Relaxed structures: Cd2STe

In Cd2STe, every Cd atom was replaced by Mg, Zn, Hg or Pb. Each began in the structure of Cd2STe, and the atoms and the lattice relaxed within its symmetry.

Mg2STe (P3m1), relaxed in PBE (Quantum ESPRESSO):
{"group": "P3m1", "cell": {"a": 4.317, "c": 7.019}, "sites": [["Mg", "1a", 0, 0, 0.532], ["Mg", "1c", "2/3", "1/3", 0.9686], ["S", "1a", 0, 0, 0.8823], ["Te", "1c", "2/3", "1/3", 0.3712]]}

Hg2STe (P3m1), relaxed in PBE (Quantum ESPRESSO):
{"group": "P3m1", "cell": {"a": 4.476, "c": 7.363}, "sites": [["Hg", "1a", 0, 0, 0.5273], ["Hg", "1c", "2/3", "1/3", 0.9793], ["S", "1a", 0, 0, 0.8775], ["Te", "1c", "2/3", "1/3", 0.3699]]}

Pb2STe (P3m1), unstable to distortion according to a learned potential, relaxed in PBE (Quantum ESPRESSO):
{"group": "P3m1", "cell": {"a": 5.266, "c": 6.635}, "sites": [["Pb", "1a", 0, 0, 0.4957], ["Pb", "1c", "2/3", "1/3", 0.9395], ["S", "1a", 0, 0, 0.9124], ["Te", "1c", "2/3", "1/3", 0.4063]]}

Hg2STe (P3m1), held on the lattice of Cd2STe, relaxed in PBE (Quantum ESPRESSO):
{"group": "P3m1", "cell": {"a": 4.438, "c": 7.286}, "sites": [["Hg", "1a", 0, 0, 0.528], ["Hg", "1c", "2/3", "1/3", 0.9776], ["S", "1a", 0, 0, 0.8792], ["Te", "1c", "2/3", "1/3", 0.3693]]}
